Relaxed structures from a DFT study of Ga on Ge's site in GeO2 (P42/mnm)

They can include metastable forms, forms that only their symmetry keeps from distorting, and reference structures, such as a clean host or a free molecule. Many lattices were held, and may come from another functional.

A supercell with the defect (1 Ga, 23 Ge and 48 O atoms, charge -1), relaxed in r2SCAN:
72
Lattice="-8.8416 0 0 0 -8.8416 0 -4.4208 -4.4208 8.6625" pbc="T T T"
O -7.456 -7.456 0
O -3.069 -7.491 0
O -5.754 -5.754 0
O -1.35 -5.772 0
Ge -4.421 -4.421 0
Ge 0 -4.421 0
O -7.491 -3.069 0
O -3.088 -3.087 0
O -5.772 -1.35 0
O -1.386 -1.386 0
Ge -4.421 0 0
Ga 0 0 0
O -5.274 -7.981 1.447
Ge -6.63 -6.63 1.436
O -7.981 -5.274 1.447
O -3.557 -5.285 1.447
O -5.285 -3.557 1.447
O -0.861 -3.568 1.447
Ge -2.212 -2.211 1.436
O -3.568 -0.861 1.447
O -0.877 -7.965 1.495
Ge -2.195 -6.647 1.45
Ge -6.647 -2.195 1.45
O -7.965 -0.877 1.495
O -10.201 -10.201 2.892
O -5.757 -10.201 2.897
Ge -8.842 -8.842 2.876
Ge -4.421 -8.842 2.889
O -7.483 -7.482 2.892
O -3.085 -7.482 2.897
O -10.201 -5.757 2.897
O -5.771 -5.771 2.885
Ge -8.842 -4.421 2.889
Ge -4.421 -4.421 2.886
O -7.482 -3.085 2.897
O -3.07 -3.07 2.885
O -7.984 -9.699 4.334
O -3.561 -9.701 4.331
O -9.699 -7.984 4.334
O -5.28 -7.982 4.331
Ge -6.631 -6.631 4.331
Ge -2.21 -6.631 4.331
O -7.982 -5.28 4.331
O -3.563 -5.278 4.329
O -9.701 -3.561 4.331
O -5.278 -3.563 4.329
Ge -6.631 -2.21 4.331
Ge -2.21 -2.21 4.331
O -10.192 -10.192 5.778
O -5.78 -10.178 5.765
Ge -8.841 -8.842 5.777
Ge -4.421 -8.842 5.774
O -7.491 -7.491 5.778
O -3.061 -7.506 5.765
O -10.178 -5.78 5.765
O -5.78 -5.78 5.771
Ge -8.842 -4.421 5.774
Ge -4.421 -4.421 5.786
O -7.506 -3.061 5.765
O -3.062 -3.062 5.771
O -9.694 -12.401 7.216
O -5.298 -12.385 7.168
Ge -11.051 -11.051 7.227
Ge -6.616 -11.068 7.212
O -12.402 -9.694 7.216
O -7.978 -9.706 7.215
O -9.706 -7.978 7.215
O -5.282 -7.989 7.216
Ge -11.067 -6.616 7.212
Ge -6.632 -6.632 7.227
O -12.385 -5.298 7.168
O -7.989 -5.282 7.216

A supercell with the defect (1 Ga, 63 Ge and 128 O atoms, charge -1), relaxed in r2SCAN:
192
Lattice="-8.8416 -8.8416 0 8.8416 -8.8416 0 0 -8.8416 11.55" pbc="T T T"
O -1.353 -14.611 0
Ge -0.003 -13.268 0
O -3.068 -11.91 0
O 1.349 -11.909 0
O -5.77 -10.195 0
O -1.35 -10.191 0
O 3.067 -10.19 0
Ge -4.427 -8.845 0
Ge 0 -8.842 0
Ge 4.427 -8.838 0
O -7.454 -7.455 0
O -3.067 -7.493 0
O 1.35 -7.492 0
O 5.77 -7.489 0
O -5.752 -5.752 0
O -1.349 -5.774 0
O 3.068 -5.774 0
Ge -4.421 -4.421 0
Ge 0.003 -4.415 0
Ge 4.421 -4.421 0
O -3.089 -3.089 0
O 1.353 -3.072 0
O -1.387 -1.387 0
Ga 0 0 0
Ge 2.211 -15.472 1.435
O -3.56 -14.123 1.444
O 0.86 -14.11 1.448
O -5.282 -12.401 1.444
O -0.859 -12.398 1.444
O 3.559 -12.4 1.449
Ge -2.211 -11.052 1.444
Ge 2.212 -11.053 1.444
Ge 6.63 -11.053 1.435
O -3.557 -9.701 1.444
O 0.859 -9.7 1.445
O 5.268 -9.702 1.448
O -5.268 -7.981 1.448
O -0.859 -7.983 1.445
O 3.557 -7.982 1.443
Ge -2.212 -6.63 1.444
Ge 2.211 -6.631 1.444
O -3.559 -5.283 1.449
O 0.859 -5.285 1.444
O -0.86 -3.573 1.448
O -0.877 -16.805 1.495
Ge -2.193 -15.49 1.45
Ge -6.648 -11.035 1.45
O -7.964 -9.719 1.495
Ge 0 -17.683 2.873
O -3.09 -16.319 2.899
O 1.36 -16.324 2.891
O -1.365 -14.593 2.899
O 3.072 -14.61 2.886
Ge -4.421 -13.262 2.884
Ge -0.004 -13.261 2.888
Ge 4.421 -13.263 2.887
O -7.477 -11.932 2.899
O -3.068 -11.909 2.89
O 1.348 -11.907 2.889
O 5.769 -11.914 2.886
O -5.751 -10.206 2.899
O -1.351 -10.192 2.889
O 3.065 -10.19 2.89
O 7.482 -10.201 2.891
Ge -4.42 -8.845 2.888
Ge 0 -8.842 2.889
Ge 4.42 -8.838 2.888
O -3.065 -7.494 2.889
O 1.351 -7.491 2.889
O -1.348 -5.776 2.89
O 3.068 -5.774 2.89
Ge 0.003 -4.422 2.888
O 0.859 -18.542 4.335
O -0.859 -16.824 4.335
O 3.566 -16.824 4.332
Ge -2.21 -15.474 4.331
Ge 2.21 -15.473 4.326
O -3.564 -14.12 4.335
O 0.859 -14.117 4.332
O 5.28 -14.122 4.332
O -5.278 -12.405 4.335
O -0.856 -12.397 4.335
O 3.562 -12.403 4.332
O 7.982 -12.407 4.332
Ge -6.632 -11.051 4.331
Ge -2.21 -11.051 4.334
Ge 2.21 -11.052 4.331
Ge 6.631 -11.052 4.326
O -3.556 -9.698 4.335
O 0.858 -9.7 4.333
O 5.276 -9.701 4.332
O -0.858 -7.983 4.333
O 3.556 -7.985 4.335
Ge -2.21 -6.632 4.331
Ge 2.21 -6.632 4.334
O 0.856 -5.286 4.335
O -1.352 -19.035 5.773
Ge 0 -17.683 5.769
O -3.071 -16.33 5.776
O 1.352 -16.331 5.773
O -5.773 -14.614 5.778
O -1.353 -14.612 5.776
O 3.069 -14.614 5.772
O 7.489 -14.612 5.774
Ge -4.421 -13.262 5.775
Ge 0 -13.262 5.775
Ge 4.421 -13.262 5.775
O -7.489 -11.912 5.776
O -3.069 -11.911 5.778
O 1.353 -11.912 5.774
O 5.773 -11.911 5.772
O -5.771 -10.194 5.776
O -1.352 -10.194 5.777
O 3.071 -10.194 5.774
Ge -4.421 -8.842 5.775
Ge 0 -8.842 5.781
Ge 4.421 -8.842 5.775
O -3.071 -7.489 5.774
O 1.352 -7.489 5.777
Ge 0 -4.421 5.775
O -0.856 -21.239 7.215
Ge -2.21 -19.893 7.216
Ge 2.21 -19.893 7.219
O -3.556 -18.54 7.215
O 0.858 -18.542 7.217
O -5.276 -16.824 7.218
O -0.858 -16.825 7.217
O 3.556 -16.827 7.215
Ge -6.631 -15.473 7.224
Ge -2.21 -15.473 7.219
Ge 2.21 -15.474 7.216
Ge 6.632 -15.473 7.219
O -7.982 -14.117 7.218
O -3.561 -14.122 7.218
O 0.856 -14.128 7.215
O 5.278 -14.12 7.215
O -5.28 -12.403 7.218
O -0.859 -12.407 7.218
O 3.564 -12.405 7.215
Ge -2.21 -11.052 7.224
Ge 2.21 -11.051 7.219
O -3.566 -9.701 7.218
O 0.859 -9.701 7.215
O -0.859 -7.982 7.214
Ge -0.003 -22.103 8.662
O -3.068 -20.751 8.66
O 1.348 -20.749 8.66
O -1.351 -19.034 8.661
O 3.065 -19.031 8.661
Ge -4.419 -17.687 8.662
Ge 0 -17.683 8.661
Ge 4.42 -17.68 8.662
O -7.482 -16.324 8.659
O -3.065 -16.335 8.66
O 1.351 -16.333 8.661
O 5.751 -16.319 8.651
O -5.769 -14.61 8.664
O -1.348 -14.618 8.661
O 3.068 -14.615 8.66
O 7.477 -14.593 8.651
Ge -4.421 -13.262 8.663
Ge 0.004 -13.264 8.662
Ge 4.421 -13.262 8.666
O -3.072 -11.914 8.664
O 1.365 -11.932 8.651
O -1.36 -10.201 8.659
O 3.09 -10.206 8.651
Ge 0 -8.841 8.677
O 0.86 -22.952 10.102
O -0.859 -21.24 10.106
O 3.559 -21.242 10.101
Ge -2.211 -19.894 10.106
Ge 2.212 -19.895 10.106
O -3.557 -18.543 10.107
O 0.858 -18.542 10.105
O 5.268 -18.544 10.102
O -5.268 -16.823 10.102
O -0.859 -16.825 10.105
O 3.557 -16.824 10.106
O 7.964 -16.805 10.055
Ge -6.63 -15.472 10.115
Ge -2.212 -15.472 10.106
Ge 2.211 -15.473 10.106
Ge 6.648 -15.49 10.1
O -3.559 -14.124 10.101
O 0.859 -14.127 10.107
O 5.282 -14.124 10.106
O -0.86 -12.415 10.102
O 3.56 -12.401 10.106
Ge -2.211 -11.053 10.115
Ge 2.193 -11.035 10.1
O 0.877 -9.719 10.055

A supercell with the defect (1 Ga, 23 Ge and 48 O atoms, charge -1), relaxed in HSE06:
72
Lattice="-8.834 0 0 0 -8.834 0 -4.417 -4.417 8.6365" pbc="T T T"
O -3.065 -7.485 0
O -7.446 -7.446 0
O -1.349 -5.769 0
O -5.749 -5.749 0
Ge -4.417 -4.417 0
Ge 0 -4.417 0
O -7.485 -3.065 0
O -3.085 -3.085 0
O -1.388 -1.388 0
O -5.769 -1.349 0
Ge -4.417 0 0
Ga 0 0 0
O -5.267 -7.975 1.442
Ge -6.624 -6.624 1.431
Ge -2.192 -6.642 1.446
O -7.975 -5.267 1.442
O -3.555 -5.279 1.443
O -5.279 -3.555 1.443
O -0.859 -3.567 1.443
Ge -6.642 -2.192 1.446
Ge -2.211 -2.211 1.431
O -3.567 -0.859 1.442
O -0.875 -7.959 1.492
O -7.959 -0.875 1.492
O -10.194 -10.194 2.883
O -5.754 -10.193 2.889
Ge -8.834 -8.834 2.868
Ge -4.417 -8.834 2.88
O -7.475 -7.474 2.883
O -3.08 -7.475 2.889
O -10.193 -5.754 2.889
O -5.767 -5.767 2.876
Ge -8.834 -4.417 2.88
Ge -4.417 -4.417 2.876
O -7.475 -3.08 2.889
O -3.067 -3.067 2.876
O -7.978 -9.69 4.321
O -3.56 -9.691 4.318
O -9.689 -7.979 4.322
O -5.274 -7.977 4.318
Ge -6.626 -6.626 4.318
Ge -2.208 -6.626 4.318
O -7.977 -5.274 4.318
O -3.562 -5.272 4.315
O -9.691 -3.56 4.318
O -5.272 -3.561 4.315
Ge -6.626 -2.209 4.318
Ge -2.209 -2.209 4.318
O -5.776 -10.171 5.748
O -3.058 -7.497 5.748
O -10.171 -5.776 5.748
O -7.497 -3.058 5.748
O -10.184 -10.184 5.76
Ge -8.834 -8.834 5.76
Ge -4.417 -8.834 5.756
O -7.484 -7.484 5.76
O -5.776 -5.777 5.753
Ge -8.834 -4.417 5.756
Ge -4.417 -4.417 5.768
O -3.057 -3.057 5.753
O -5.292 -12.376 7.145
O -12.376 -5.292 7.145
O -9.684 -12.392 7.194
Ge -6.609 -11.059 7.191
Ge -11.04 -11.04 7.205
O -12.392 -9.684 7.194
O -7.972 -9.696 7.194
O -9.696 -7.972 7.194
O -5.276 -7.984 7.194
Ge -11.059 -6.609 7.191
Ge -6.627 -6.627 7.205
O -7.984 -5.276 7.194

A supercell with the defect (1 Ga, 23 Ge and 48 O atoms, charge -1), relaxed in PBEsol:
72
Lattice="-8.8986 0 0 0 -8.8986 0 -4.4493 -4.4493 8.7285" pbc="T T T"
O -7.506 -7.506 0
O -3.088 -7.538 0
O -5.794 -5.794 0
O -1.361 -5.811 0
Ge -4.449 -4.449 0
Ge 0 -4.449 0
O -7.538 -3.088 0
O -3.105 -3.105 0
O -5.811 -1.361 0
O -1.392 -1.392 0
Ge -4.449 0 0
Ga 0 0 0
Ge -6.674 -6.674 1.446
Ge -2.225 -2.225 1.446
O -5.307 -8.034 1.458
O -0.878 -8.021 1.497
Ge -2.207 -6.692 1.461
O -8.034 -5.307 1.458
O -3.581 -5.318 1.458
O -5.318 -3.581 1.458
O -0.865 -3.592 1.458
Ge -6.692 -2.207 1.461
O -8.021 -0.878 1.498
O -3.592 -0.865 1.458
O -10.268 -10.267 2.913
O -5.796 -10.268 2.919
Ge -8.898 -8.899 2.897
Ge -4.45 -8.899 2.911
O -7.53 -7.53 2.913
O -3.102 -7.529 2.919
O -10.268 -5.796 2.919
O -5.81 -5.81 2.907
Ge -8.899 -4.449 2.911
Ge -4.449 -4.449 2.907
O -7.529 -3.102 2.919
O -3.088 -3.088 2.907
O -8.037 -9.76 4.366
O -3.586 -9.762 4.364
O -9.76 -8.037 4.366
O -5.313 -8.035 4.364
Ge -6.674 -6.674 4.364
Ge -2.225 -6.674 4.364
O -8.035 -5.313 4.364
O -3.588 -5.311 4.363
O -9.762 -3.586 4.364
O -5.311 -3.588 4.363
Ge -6.674 -2.225 4.364
Ge -2.225 -2.225 4.364
O -10.26 -10.26 5.822
O -5.819 -10.246 5.81
Ge -8.899 -8.899 5.821
Ge -4.449 -8.899 5.818
O -3.08 -7.552 5.81
O -7.537 -7.538 5.822
O -10.245 -5.819 5.81
O -5.818 -5.818 5.815
Ge -8.898 -4.449 5.818
Ge -4.449 -4.449 5.832
O -7.552 -3.08 5.81
O -3.08 -3.081 5.815
O -5.327 -12.47 7.231
O -12.47 -5.327 7.231
O -9.756 -12.483 7.271
Ge -11.123 -11.123 7.283
Ge -6.656 -11.141 7.268
O -12.483 -9.756 7.271
O -8.03 -9.767 7.271
O -9.767 -8.03 7.27
O -5.314 -8.041 7.271
Ge -11.141 -6.656 7.268
Ge -6.674 -6.674 7.283
O -8.041 -5.314 7.271
